Relaxed structures: Nb3Al

In Nb3Al, one Nb atom in 24 was replaced by Mo, Hf or W. All runs used one cell of 32 atoms, in which the atoms and the lattice relaxed.

Mo substituting for Nb in Nb3Al (Pm-3n), 1 in 24, relaxed in PBEsol (VASP):
{"group": "I-4m2", "cell": {"a": 10.25, "c": 10.284}, "sites": [["Al", "8i", 0, 0.2507, 0.3755], ["Al", "8i", 0, 0.2517, 0.874], ["Mo", "2d", 0, 0.5, 0.75], ["Nb", "2a", 0, 0, 0], ["Nb", "2b", 0, 0, 0.5], ["Nb", "2c", 0, 0.5, 0.25], ["Nb", "4e", 0, 0, 0.2496], ["Nb", "4f", 0, 0.5, 0.505], ["Nb", "16j", 0.1242, 0.2508, 0.1245], ["Nb", "16j", 0.1242, 0.2502, 0.626]]}

Hf substituting for Nb in Nb3Al (Pm-3n), 1 in 24, relaxed in PBEsol (VASP):
{"group": "I-4m2", "cell": {"a": 10.275, "c": 10.366}, "sites": [["Al", "8i", 0, 0.2487, 0.8772], ["Al", "8i", 0, 0.2487, 0.373], ["Hf", "2d", 0, 0.5, 0.75], ["Nb", "2a", 0, 0, 0], ["Nb", "2b", 0, 0, 0.5], ["Nb", "2c", 0, 0.5, 0.25], ["Nb", "4e", 0, 0, 0.2479], ["Nb", "4f", 0, 0.5, 0.0095], ["Nb", "16j", 0.1221, 0.2488, 0.6221], ["Nb", "16j", 0.1254, 0.2489, 0.1259]]}

W substituting for Nb in Nb3Al (Pm-3n), 1 in 24, relaxed in PBEsol (VASP):
{"group": "I-4m2", "cell": {"a": 10.23, "c": 10.333}, "sites": [["Al", "8i", 0, 0.25, 0.3752], ["Al", "8i", 0, 0.2524, 0.8748], ["Nb", "2a", 0, 0, 0], ["Nb", "2b", 0, 0, 0.5], ["Nb", "2c", 0, 0.5, 0.25], ["Nb", "4e", 0, 0, 0.2493], ["Nb", "4f", 0, 0.5, 0.5004], ["Nb", "16j", 0.1225, 0.2519, 0.6265], ["Nb", "16j", 0.1239, 0.25, 0.1249], ["W", "2d", 0, 0.5, 0.75]]}
